La2LuSc3Ag6 (I4mm)

La2LuSc3Ag6 was modelled from LaSc2Ag3 (P4/mmm) by replacing 25% of the Sc by Lu in an ordered pattern.

How was it computed?
The geometry is from r2SCAN (500 eV cutoff) under symmetry constraints. Values from the hybrid HSE06 and PBEsol follow a separate relaxation.

Computing times, on virtual CPUs of a shared Intel Xeon server
Method | k-points | One run
r2SCAN | 6×6×6 | 4 min on 2 CPUs
PBEsol | 6×6×6 | 4.7 min on 1 CPU
HSE06 | 6×6×6 | 2.8 min on 16 CPUs
One run is the wall time to compute the 12-atom cell from scratch, at fixed geometry with those k-points, plus any analysis of its bands, orbitals and charges, which differs between methods.

HSE06 tends to make a metal's bands too wide and its moments too large, so a GGA is often nearer to measurement. The density of states is a broadened average over interpolated bands, and can be 20% or more from the value at the Fermi level itself.

Where are the atoms?
data_La2LuSc3Ag6
_symmetry_space_group_name_H-M 'I4mm'
_symmetry_Int_Tables_number 107
_cell_length_a 4.963
_cell_length_b 4.963
_cell_length_c 21.973
_cell_angle_alpha 90
_cell_angle_beta 90
_cell_angle_gamma 90
loop_
_atom_site_label
_atom_site_fract_x
_atom_site_fract_y
_atom_site_fract_z
Lu1 0 0 0.1738
Sc1 0 0 0.6732
Sc2 0 0 0.3286
Sc3 0 0 0.8268
Ag1 0 0.5 0.2524
Ag2 0 0.5 0.1008
Ag3 0 0.5 0.3966
La1 0 0 0.9983
La2 0 0 0.4996

What does the calculation predict?
Property | Method and value
Formation energy (eV/atom) | r2SCAN gives −0.274, HSE06 gives −0.273, PBEsol gives −0.282
Volume per atom (Å³) | r2SCAN gives 22.55, HSE06 gives 23.02, PBEsol gives 21.76
Bulk modulus (GPa) | PBEsol gives 78
Density of states within 0.4 eV of E_F (states/eV per atom) | r2SCAN gives 0.87, HSE06 gives 0.70, PBEsol gives 0.95
Shear modulus (GPa) | PBEsol gives 31
Debye temperature from elasticity (K) | PBEsol gives 238

It has no band gap in r2SCAN. It has none in HSE06 either.

What is known of its stability?
At 0 K, r2SCAN finds no imaginary vibration at the zone centre. Its r2SCAN energy of mixing from LaSc2Ag3 and LaLu2Ag3 in the P4/mmm structure is +4 meV/atom.